Relaxed structures: GeTe

In GeTe, every Ge atom was replaced by Cd or Pb. Each began in the structure of GeTe, and the atoms and the lattice relaxed within its symmetry.

GeTe (R3m), relaxed in revTPSS (VASP):
{"group": "R3m", "cell": {"a": 4.183, "c": 10.6}, "sites": [["Ge", "3a", 0, 0, 0.0023], ["Te", "3a", 0, 0, 0.4767]]}

CdTe (Fm-3m), unstable to distortion according to a learned potential, relaxed in revTPSS (VASP):
{"group": "Fm-3m", "cell": {"a": 6.042}, "sites": [["Cd", "4b", 0, 0, 0.5], ["Te", "4a", 0, 0, 0]]}

PbTe (Fm-3m), relaxed in revTPSS (VASP):
{"group": "Fm-3m", "cell": {"a": 6.49}, "sites": [["Pb", "4b", 0, 0, 0.5], ["Te", "4a", 0, 0, 0]]}
